Monoclinic GaAlIn3BAs6 from first principles

This crystal was modelled from GaAl4BP6 (Cm; itself made from AlP by substitution) by replacing P by As, then replacing 75% of the Al by In in an ordered pattern.

How was it computed?
Our DFT code relaxed the cell in r2SCAN, with our DFT code's soft PAW datasets, plane waves to 500 eV, Gaussian smearing of 0.02 eV. That geometry also served for G0W0@HSE06 (VASP).

Computing times, on virtual CPUs of a shared Intel Xeon server
Method | k-points | One run
r2SCAN (our DFT code) | 6×4×6 | 2.8 min on 2 CPUs
r2SCAN+D3(BJ) (our DFT code) | 6×4×6 | 1.9 min on 2 CPUs
r2SCANh+SOC (our DFT code) | 4×3×4 | 5.5 min on 16 CPUs
HSE06 (our DFT code) | 4×3×4 | 2.7 min on 2 CPUs
G0W0@HSE06 (VASP) | 3×2×3 | not given
evGW0@r2SCAN (VASP) | 3×2×3 | not given
One run is the wall time to compute the 12-atom cell from scratch, at fixed geometry with those k-points, plus any analysis of its bands, orbitals and charges, which differs between methods. Semilocal runs correct the energies, forces and stresses of r2SCANh+SOC (our DFT code) and HSE06 (our DFT code) for a coarse k-mesh, and a single run's time leaves them out.

The G0W0@HSE06 gap is rough, as its basis and k-mesh aren't fully converged.

What does the calculation predict?
Property | r2SCAN | G0W0@HSE06
Band gap (eV) | 0.24 | 0.79
Formation energy (eV/atom) | −0.262 | n/a
Volume per atom (Å³) | 23.76 | n/a

The r2SCAN gap is so narrow that the bands may be crossed or inverted. The self-consistent evGW0@r2SCAN in the program VASP gives a band gap of 0.65 eV. GAM in the program VASP disagrees on the formation energy, giving 0.087 eV/atom. The machine-learned potential PET-OMat-S+D3(BJ) disagrees on the formation energy, giving −0.087 eV/atom.

What is known of its stability?
At 0 K, r2SCAN finds no imaginary vibration at the zone centre. Its r2SCAN energy of mixing from GaAl4BAs6 and GaIn4BAs6 in the Cm structure is −14 meV/atom.

Where are the atoms?
The crystal is monoclinic (Cm). Its primitive cell in POSCAR format:
GaAlIn3BAs6
1.0
0 4.03 0
-0.0025 0 6.6972
10.5621 -2.015 -0.004
B Al In As Ga
1 1 3 6 1
Direct
0.1167 0.4988 0.2335
0.8881 0.9947 0.7762
0.4478 0.4989 0.8956
0.2197 0.9983 0.4393
0.5595 0.0016 0.119
0.8799 0.6319 0.7599
0.4412 0.1068 0.8823
0.2103 0.6035 0.4206
0.7828 0.1323 0.5656
0.572 0.604 0.1439
0.1115 0.185 0.2231
0.7705 0.4942 0.5411